Relaxed structures: ZrSn2S6

In ZrSn2S6, one Zr atom in 4 was replaced by Ti, Hf or Ta. All runs used one cell of 36 atoms, in which the atoms and the lattice relaxed.

Ti substituting for Zr in ZrSn2S6 (P-3m1), 1 in 4, relaxed in PBE+D3(BJ) (VASP):
{"group": "P-3m1", "cell": {"a": 7.276, "c": 17.294}, "sites": [["S", "2d", "1/3", "2/3", 0.2449], ["S", "2d", "1/3", "2/3", 0.5829], ["S", "2d", "1/3", "2/3", 0.916], ["S", "6i", 0.1602, 0.3203, 0.0816], ["S", "6i", 0.1666, 0.3331, 0.7548], ["S", "6i", 0.1668, 0.3335, 0.4171], ["Sn", "2c", 0, 0, 0.3312], ["Sn", "6i", 0, 0.5, 0.331], ["Ti", "1a", 0, 0, 0], ["Zr", "3e", 0, 0.5, 0]]}

Hf substituting for Zr in ZrSn2S6 (P-3m1), 1 in 4, relaxed in PBE+D3(BJ) (VASP):
{"group": "P-3m1", "cell": {"a": 7.309, "c": 17.347}, "sites": [["Hf", "1a", 0, 0, 0], ["S", "2d", "1/3", "2/3", 0.2469], ["S", "2d", "1/3", "2/3", 0.5823], ["S", "2d", "1/3", "2/3", 0.9164], ["S", "6i", 0.1653, 0.3307, 0.0833], ["S", "6i", 0.1667, 0.3333, 0.4177], ["S", "6i", 0.1667, 0.3334, 0.7531], ["Sn", "2c", 0, 0, 0.3322], ["Sn", "6i", 0, 0.5, 0.3323], ["Zr", "3e", 0, 0.5, 0]]}

Ta substituting for Zr in ZrSn2S6 (P-3m1), 1 in 4, spin-polarized, relaxed in PBE+D3(BJ) (VASP):
{"group": "P-3m1", "cell": {"a": 7.257, "c": 17.323}, "sites": [["S", "2d", "1/3", "2/3", 0.2446], ["S", "2d", "1/3", "2/3", 0.5831], ["S", "2d", "1/3", "2/3", 0.9155], ["S", "6i", 0.1606, 0.3213, 0.0838], ["S", "6i", 0.1665, 0.3331, 0.7551], ["S", "6i", 0.1668, 0.3335, 0.4169], ["Sn", "2c", 0, 0, 0.331], ["Sn", "6i", 0, 0.5, 0.3309], ["Ta", "1a", 0, 0, 0], ["Zr", "3e", 0, 0.5, 0]]}
